Relaxed structures: HfPd2Si2

Films of HfPd2Si2 with (100) faces were cut to different thicknesses. Each has the bulk's composition, and bare surfaces. Indices refer to the conventional cell of the ordered crystal (I4/mmm). The in-plane lattice was held at the bulk's, and all atoms relaxed.

HfPd2Si2 (I4/mmm), relaxed in r2SCAN (VASP):
{"group": "I4/mmm", "cell": {"a": 3.907, "c": 10.217}, "sites": [["Hf", "2a", 0, 0, 0], ["Pd", "4d", 0, 0.5, 0.25], ["Si", "4e", 0, 0, 0.3899]]}

The (100) surface of HfPd2Si2 (I4/mmm), 3.9 Å film, relaxed in r2SCAN (VASP):
10
Lattice="10.2172 0 0 0 3.9069 0 0 0 14.9435" pbc="T T F"
Si 1.234 1.953 6.374
Si 8.984 1.953 6.374
Pd 2.596 0 6.489
Pd 7.621 0 6.489
Hf 5.109 1.953 7.23
Hf 0 0 7.714
Pd 2.513 1.953 8.454
Pd 7.705 1.953 8.454
Si 3.875 0 8.569
Si 6.342 0 8.569

The (100) surface of HfPd2Si2 (I4/mmm), 3.9 Å film, relaxed in PBEsol (VASP):
10
Lattice="10.1816 0 0 0 3.8866 0 0 0 14.9435" pbc="T T F"
Si 1.238 1.943 6.365
Si 8.943 1.943 6.365
Pd 2.597 0 6.496
Pd 7.585 0 6.496
Hf 5.091 1.943 7.223
Hf 0 0 7.721
Pd 2.494 1.943 8.448
Pd 7.688 1.943 8.448
Si 3.852 0 8.578
Si 6.329 0 8.578

The (100) surface of HfPd2Si2 (I4/mmm), 5.8 Å film, relaxed in r2SCAN (VASP):
15
Lattice="10.2172 0 0 0 3.9069 0 0 0 16.8869" pbc="T T F"
Si 1.145 1.953 6.323
Si 9.073 1.953 6.323
Pd 2.477 0 6.503
Pd 7.74 0 6.503
Hf 5.109 1.953 6.981
Hf 0 0 8.443
Si 3.9 0 8.443
Si 6.317 0 8.443
Pd 2.385 1.953 8.443
Pd 7.832 1.953 8.443
Hf 5.109 1.953 9.906
Pd 2.477 0 10.384
Pd 7.74 0 10.384
Si 1.145 1.953 10.564
Si 9.073 1.953 10.564

The (100) surface of HfPd2Si2 (I4/mmm), 5.8 Å film, relaxed in PBEsol (VASP):
15
Lattice="10.1816 0 0 0 3.8866 0 0 0 16.8869" pbc="T T F"
Si 1.152 1.943 6.32
Si 9.03 1.943 6.32
Pd 2.475 0 6.51
Pd 7.706 0 6.51
Hf 5.091 1.943 6.98
Hf 0 0 8.443
Si 3.883 0 8.443
Si 6.299 0 8.443
Pd 2.369 1.943 8.443
Pd 7.813 1.943 8.443
Hf 5.091 1.943 9.907
Pd 2.475 0 10.377
Pd 7.706 0 10.377
Si 1.152 1.943 10.567
Si 9.03 1.943 10.567

The (100) surface of HfPd2Si2 (I4/mmm), 7.8 Å film, relaxed in r2SCAN (VASP):
20
Lattice="10.2172 0 0 0 3.9069 0 0 0 18.8304" pbc="T T F"
Si 1.143 1.953 6.298
Si 9.074 1.953 6.298
Pd 2.517 0 6.451
Pd 7.701 0 6.451
Hf 5.109 1.953 6.989
Si 3.936 0 8.41
Si 6.281 0 8.41
Pd 2.379 1.953 8.408
Pd 7.838 1.953 8.408
Hf 0 0 8.521
Hf 5.109 1.953 10.31
Pd 2.73 0 10.423
Pd 7.488 0 10.423
Si 1.172 1.953 10.421
Si 9.045 1.953 10.421
Hf 0 0 11.841
Pd 2.592 1.953 12.38
Pd 7.625 1.953 12.38
Si 3.966 0 12.532
Si 6.252 0 12.532

The (100) surface of HfPd2Si2 (I4/mmm), 7.8 Å film, relaxed in PBEsol (VASP):
20
Lattice="10.1816 0 0 0 3.8866 0 0 0 18.8304" pbc="T T F"
Si 1.148 1.943 6.313
Si 9.034 1.943 6.313
Pd 2.513 0 6.476
Pd 7.669 0 6.476
Hf 5.091 1.943 6.975
Si 3.929 0 8.434
Si 6.253 0 8.434
Pd 2.405 1.943 8.411
Pd 7.776 1.943 8.411
Hf 0 0 8.465
Pd 2.685 0 10.42
Pd 7.496 0 10.42
Si 1.162 1.943 10.397
Hf 5.091 1.943 10.366
Si 9.019 1.943 10.397
Hf 0 0 11.855
Pd 2.578 1.943 12.354
Pd 7.604 1.943 12.354
Si 3.943 0 12.517
Si 6.238 0 12.517
